Relaxed structures: Hf2ZrTiO8

In Hf2ZrTiO8, every Hf atom was replaced by Si or Ge. Each began in the structure of Hf2ZrTiO8, and the atoms and the lattice relaxed within its symmetry.

Hf2ZrTiO8 (Imm2), relaxed in HSE06 (VASP):
{"group": "Imm2", "cell": {"a": 6.733, "b": 6.752, "c": 6.309}, "sites": [["Hf", "2a", 0, 0, 0.749], ["Hf", "2b", 0, 0.5, 0.4997], ["O", "4c", 0.1969, 0.5, 0.2524], ["O", "4c", 0.2019, 0.5, 0.7478], ["O", "4d", 0, 0.1887, 0.0128], ["O", "4d", 0, 0.1902, 0.4881], ["Ti", "2a", 0, 0, 0.2488], ["Zr", "2b", 0, 0.5, 0.0002]]}

Ge2ZrTiO8 (Imm2), held on the lattice of Hf2ZrTiO8, relaxed in HSE06 (VASP):
{"group": "Imm2", "cell": {"a": 6.733, "b": 6.752, "c": 6.309}, "sites": [["Ge", "2a", 0, 0, 0.7534], ["Ge", "2b", 0, 0.5, 0.5038], ["O", "4c", 0.1906, 0.5, 0.2704], ["O", "4c", 0.1938, 0.5, 0.729], ["O", "4d", 0, 0.1824, 0.9925], ["O", "4d", 0, 0.1829, 0.5092], ["Ti", "2a", 0, 0, 0.2412], ["Zr", "2b", 0, 0.5, 0.9998]]}
